Tetragonal ZrAuAg2 from first principles

This crystal was built from ScAuAg2 (I4/mmm) by replacing Sc by Zr.

Method
Our DFT code relaxed the cell in PBEsol, with our DFT code's soft PAW datasets, plane waves to 420 eV, Gaussian smearing of 0.1 eV. A copy was also relaxed with the hybrid HSE06 (our DFT code).

Computing times, on virtual CPUs of a shared AMD EPYC server
Method | k-points | One run
PBEsol (our DFT code) | 12×12×12 | 32 s on 1 CPU
rSCAN (VASP) | 12×12×12 | not given
HSE06 (our DFT code) | 10×10×10 | 33 s on 8 CPUs
HISS (our DFT code) | 10×10×10 | 35 s on 8 CPUs
One run is the wall time to compute the 4-atom cell from scratch, at fixed geometry with those k-points, plus any analysis of its bands, orbitals and charges, which differs between methods.

The plasma energy is the unscreened one, from the bands' slopes on the Fermi surface, which was sampled on a fine grid of its own, and not on the k-mesh. It is not the plasmon's energy, which is shifted by transitions between bands. Among metals that have been measured, Drude fits to optical data mostly come within 10% of such values for simple and noble metals. They are up to about 40% lower for transition metals and their compounds, and lower still for strongly correlated ones. The mean over directions is a root mean square. Spin-orbit coupling can matter with Au: in tests on metals with 5d elements, it lowered the plasma energy by 5% typically and 17% at most. The product ρλ of resistivity and mean free path follows from the Fermi surface alone, which was sampled on a fine grid of its own, and not on the k-mesh. It assumes one mean free path λ for all electrons, and gives neither ρ nor λ by itself. The smaller it is, the less resistivity a thin film's or wire's surfaces add. As a guide to real films it is rough: among metals that have been measured, fits to resistivity against thickness match it for some, and are larger for most, at times tenfold. The mean over directions is a harmonic one, and can be far from the value in any one direction: here the values in the basal plane and along c differ by a factor of up to 1.8. Spin-orbit coupling can matter with Au: in tests on W and Pt, it raised ρλ by 10 to 25%. HSE06 tends to make a metal's bands too wide and its moments too large, so a GGA is often nearer to measurement.

Structure
The crystal is tetragonal (I4/mmm). Its primitive cell in POSCAR format:
ZrAuAg2
1.0
-2.1082 2.1082 3.9846
2.1082 -2.1082 3.9846
2.1082 2.1082 -3.9846
Zr Ag Au
1 2 1
Direct
0 0 0
0.75 0.25 0.5
0.25 0.75 0.5
0.5 0.5 0

Properties
Property | PBEsol | HSE06
Formation energy (eV/atom) | −0.200 | −0.130
Volume per atom (Å³) | 17.71 | 18.30
Drude plasma energy (mean over directions), in eV | 4.34 | n/a
Resistivity times mean free path, ρλ (mean over directions), in 10⁻¹⁶ Ω m² | 12.8 | n/a

It has no band gap in PBEsol. It has none in HSE06 or HISS either.

Stability
At 0 K, PBEsol in the program VASP finds no imaginary vibration at the zone centre.